Relaxed structures: Al5B2P7

One point defect at a time was put into Al5B2P7: Al vacancy (site 1 of 3); P vacancy (next to 2 B). The perfect cell has 28 atoms. Its lattice was held, and the atoms relaxed.

Al5B2P7 (Cm), relaxed in r2SCAN (VASP):
{"group": "Cm", "cell": {"a": 6.417, "b": 25.756, "c": 3.649, "beta": 124.66}, "sites": [["Al", "2a", 0.0034, 0, 0.0037], ["Al", "4b", 0.0023, 0.136, 0.0024], ["Al", "4b", 0.4958, 0.2079, 0.9955], ["B", "4b", 0.0092, 0.4348, 0.0093], ["P", "2a", 0.2178, 0.5, 0.218], ["P", "4b", 0.2278, 0.2142, 0.2275], ["P", "4b", 0.2287, 0.3713, 0.2288], ["P", "4b", 0.3006, 0.0685, 0.3007]]}

Al5B2P7 (started in Cm), relaxed in PBEsol (Quantum ESPRESSO) (doubtful: it relaxed to a cell whose proportions differ from the given one's by over 8%):
{"group": "Imm2", "cell": {"a": 3.63, "b": 25.712, "c": 5.274}, "sites": [["Al", "2b", 0, 0.5, 0.9969], ["Al", "4d", 0, 0.2071, 0.0033], ["Al", "4d", 0, 0.3642, 0.9967], ["B", "4d", 0, 0.0649, 0.992], ["P", "2a", 0, 0, 0.7842], ["P", "4d", 0, 0.1278, 0.7721], ["P", "4d", 0, 0.2856, 0.7739], ["P", "4d", 0, 0.4316, 0.6965]]}

A neutral Al vacancy (site 1 of 3) in Al5B2P7 (Cm), 28-atom cell, relaxed in r2SCAN (VASP):
27
Lattice="-3.6492 0 -5.2788 -3.6492 0 5.2788 -1.8246 12.8782 -2.6394" pbc="T T T"
Al -3.646 3.142 -5.24
Al -3.642 7.452 -5.236
P -5.475 11.147 -4.233
P -5.5 3.235 -3.818
P -5.482 7.34 -3.818
B -5.462 1.559 -2.719
Al -5.475 9.4 -2.664
Al -5.48 5.305 -2.6
Al -1.817 5.426 -2.597
Al -1.822 9.736 -2.6
P -3.65 1.731 -1.594
P -3.658 5.539 -1.179
P -7.274 9.59 -1.167
P -3.676 9.643 -1.179
P -7.294 5.305 -1.139
B -7.311 11.302 -0.08
B -3.638 11.319 -0.079
Al -3.646 0 -0.001
Al -3.651 3.478 -0.024
Al -3.656 7.573 0.04
P -5.472 11.631 0.987
P -5.644 0 1.383
P -1.649 0 1.383
P -5.449 3.288 1.472
P -5.47 7.573 1.5
B -5.486 1.576 2.56
P -3.647 1.248 3.627

A neutral Al vacancy (site 1 of 3) in Al5B2P7 (Cm), 28-atom cell, relaxed in PBEsol (Quantum ESPRESSO) (doubtful: it relaxed to a cell whose proportions differ from the given one's by over 8%):
27
Lattice="-3.6297 0 -5.2737 -3.6297 0 5.2737 -1.8148 12.8561 -2.6369" pbc="T T T"
Al -3.625 3.102 -5.244
Al -3.62 7.439 -5.238
P -5.447 11.133 -4.24
P -5.471 3.207 -3.809
P -5.453 7.318 -3.804
B -5.428 1.546 -2.71
Al -5.447 9.387 -2.665
Al -5.451 5.278 -2.6
Al -1.805 5.417 -2.601
Al -1.81 9.754 -2.607
P -3.632 1.723 -1.604
P -3.638 5.538 -1.167
P -7.236 9.589 -1.155
P -3.656 9.649 -1.172
P -7.256 5.278 -1.122
B -7.278 11.29 -0.074
B -3.613 11.31 -0.073
Al -3.626 0 0.017
Al -3.633 3.469 -0.028
Al -3.636 7.579 0.037
P -5.443 11.635 0.964
P -5.657 0 1.372
P -1.595 0 1.372
P -5.421 3.267 1.482
P -5.441 7.578 1.515
B -5.463 1.566 2.563
P -3.628 1.221 3.601

A neutral P vacancy (next to 2 B) in Al5B2P7 (Cm), 28-atom cell, spin-polarized, relaxed in r2SCAN (VASP) (doubtful: the result may have an error that comes from the set-up or the analysis):
27
Lattice="-3.6492 0 -5.2788 -3.6492 0 5.2788 -1.8246 12.8782 -2.6394" pbc="T T T"
Al -3.645 7.468 -5.267
B -3.65 10.789 -5.038
P -5.474 11.137 -4.247
P -5.476 3.319 -3.885
P -5.481 7.366 -3.865
B -5.477 1.682 -2.758
Al -5.475 9.382 -2.672
Al -5.473 5.354 -2.649
Al -1.821 5.41 -2.627
B -1.825 2.089 -2.399
P -3.649 1.742 -1.607
P -7.287 5.477 -1.221
P -3.656 5.512 -1.226
P -7.297 9.509 -1.203
P -3.651 9.559 -1.245
B -3.653 11.196 -0.119
Al -6.977 0 0
Al -3.97 0 -0.005
Al -7.297 3.473 -0.026
Al -3.65 3.496 -0.033
Al -3.648 7.525 -0.01
P -5.478 11.146 1.03
P -1.826 0 1.4
P -5.473 3.369 1.437
P -5.462 7.401 1.419
Al -5.473 9.405 2.613
P -3.653 1.733 3.67

A neutral P vacancy (next to 2 B) in Al5B2P7 (Cm), 28-atom cell, spin-polarized, relaxed in PBEsol (Quantum ESPRESSO) (doubtful):
27
Lattice="-3.6297 0 -5.2737 -3.6297 0 5.2737 -1.8148 12.8561 -2.6369" pbc="T T T"
B -3.628 10.792 -5.025
P -5.45 11.15 -4.255
P -5.447 3.285 -3.875
P -5.453 7.356 -3.856
B -5.447 1.662 -2.741
Al -5.445 5.329 -2.658
Al -5.44 9.384 -2.684
B -1.814 2.064 -2.388
P -3.635 1.706 -1.619
P -7.249 5.469 -1.213
P -3.639 5.5 -1.219
P -7.258 9.531 -1.207
P -3.632 9.571 -1.238
B -3.632 11.194 -0.104
Al -6.917 0 0.041
Al -3.969 0 0.037
Al -7.265 3.45 -0.041
Al -3.625 3.472 -0.047
Al -7.257 7.479 0.002
Al -3.63 7.527 -0.022
P -5.44 11.16 1.016
P -1.815 0 1.401
P -5.444 3.325 1.43
P -5.434 7.387 1.423
Al -5.442 5.377 2.639
Al -5.45 9.406 2.596
P -3.626 1.696 3.653
